Relaxed structures: ZnCd3Se4

A uniaxial stress strained ZnCd3Se4 along [110]. Positive strain is tensile. Indices refer to the conventional cell of the ordered crystal (I-42m). On the tetragonal axes of the simpler crystal in which Cd and Zn aren't told apart, [110] is of the type <100>. The atoms and the rest of the lattice relaxed, so that the only stress is the imposed one.

ZnCd3Se4 (I-42m), -0.8% uniaxial strain along [110], relaxed in PBE+D3(BJ):
{"group": "Fmm2", "cell": {"a": 8.974, "b": 9.083, "c": 9.198}, "sites": [["Cd", "4a", 0, 0, 0.5031], ["Cd", "8b", 0.25, 0.25, 0.4979], ["Se", "8c", 0, 0.234, 0.1567], ["Se", "8d", 0.2348, 0, 0.8435], ["Zn", "4a", 0, 0, 0.0008]]}

ZnCd3Se4 (I-42m), -1.6% uniaxial strain along [110], relaxed in PBE+D3(BJ):
{"group": "Fmm2", "cell": {"a": 8.902, "b": 9.122, "c": 9.226}, "sites": [["Cd", "4a", 0, 0, 0.5063], ["Cd", "8b", 0.25, 0.25, 0.4959], ["Se", "8c", 0, 0.2336, 0.1567], ["Se", "8d", 0.2352, 0, 0.8435], ["Zn", "4a", 0, 0, 0.0015]]}

ZnCd3Se4 (I-42m), -2.4% uniaxial strain along [110], relaxed in PBE+D3(BJ):
{"group": "Fmm2", "cell": {"a": 8.83, "b": 9.164, "c": 9.244}, "sites": [["Cd", "4a", 0, 0, 0.5097], ["Cd", "8b", 0.25, 0.25, 0.4937], ["Se", "8c", 0, 0.2332, 0.1568], ["Se", "8d", 0.2357, 0, 0.8436], ["Zn", "4a", 0, 0, 0.0022]]}

ZnCd3Se4 (I-42m), -2.4% uniaxial strain along [110], other dimensions held, relaxed in PBE+D3(BJ):
{"group": "Fmm2", "cell": {"a": 8.83, "b": 9.047, "c": 9.165}, "sites": [["Cd", "4a", 0, 0, 0.5068], ["Cd", "8b", 0.25, 0.25, 0.4957], ["Se", "8c", 0, 0.2333, 0.159], ["Se", "8d", 0.2351, 0, 0.8412], ["Zn", "4a", 0, 0, 0.0015]]}
